Relaxed structures: Sr2NbTiO6

In Sr2NbTiO6, a fraction x of the Ti atoms was replaced by Pb. Every composition used one cell of 20 atoms with 2 of these sites, and the atoms and the lattice relaxed.

Sr2NbPbO6 (P4/mmm), relaxed in PBEsol (VASP):
{"group": "P4/mmm", "cell": {"a": 4.163, "c": 8.41}, "sites": [["Nb", "1c", 0.5, 0.5, 0], ["O", "2e", 0, 0.5, 0.5], ["O", "2f", 0, 0.5, 0], ["O", "2h", 0.5, 0.5, 0.2279], ["Pb", "1d", 0.5, 0.5, 0.5], ["Sr", "2g", 0, 0, 0.2496]]}
